Relaxed structures: Fe2PdNi6

The outermost plane of Ni on both faces of a (001) film of Fe2PdNi6 was replaced by Mn, Co or Pt. The film has 9 atoms in its cell. They relaxed, at the in-plane lattice that an earlier step gave it.

A (001) film of Fe2PdNi6, about 7 Å thick (on the ordered crystal's own axes), spin-polarized, relaxed in PBEsol:
9
Lattice="3.5346 0 0 -1.7673 3.96 0 0 0 19.3932" pbc="T T F"
Ni 0 3.939 6.632
Ni 0 1.558 7.298
Fe 1.767 3.149 7.982
Ni 1.767 0.774 8.84
Pd 0 2.361 9.697
Ni 1.767 3.948 10.553
Fe 1.767 1.572 11.412
Ni 0 3.164 12.095
Ni 0 0.782 12.761

A (001) film of Fe2PdNi6, about 7 Å thick (on the ordered crystal's own axes), with Mn for the outermost Ni, spin-polarized, relaxed in PBEsol:
9
Lattice="3.5346 0 0 -1.7673 3.96 0 0 0 19.1298" pbc="T T F"
Mn 1.767 0.172 6.242
Ni 0 1.65 7.145
Fe 1.767 3.165 7.894
Ni 1.767 0.771 8.651
Pd 0 2.361 9.565
Ni 1.767 3.95 10.478
Fe 1.767 1.556 11.236
Ni 0 3.071 11.985
Mn 0 0.589 12.888

A (001) film of Fe2PdNi6, about 7 Å thick (on the ordered crystal's own axes), with Co for the outermost Ni, spin-polarized, relaxed in PBEsol:
9
Lattice="3.5346 0 0 -1.7673 3.96 0 0 0 19.1298" pbc="T T F"
Co 0 3.909 6.529
Ni 0 1.55 7.133
Fe 1.767 3.15 7.857
Ni 1.767 0.782 8.7
Pd 0 2.361 9.565
Ni 1.767 3.939 10.43
Fe 1.767 1.572 11.273
Ni 0 3.171 11.997
Co 0 0.812 12.601

A (001) film of Fe2PdNi6, about 7 Å thick (on the ordered crystal's own axes), with Pt for the outermost Ni, spin-polarized, relaxed in PBEsol:
9
Lattice="3.5346 0 0 -1.7673 3.96 0 0 0 19.1298" pbc="T T F"
Pt 1.767 0.016 6.291
Ni 0 1.593 7.159
Fe 1.767 3.174 7.871
Ni 1.767 0.779 8.724
Pd 0 2.361 9.565
Ni 1.767 3.942 10.406
Fe 1.767 1.547 11.259
Ni 0 3.129 11.971
Pt 0 0.745 12.839
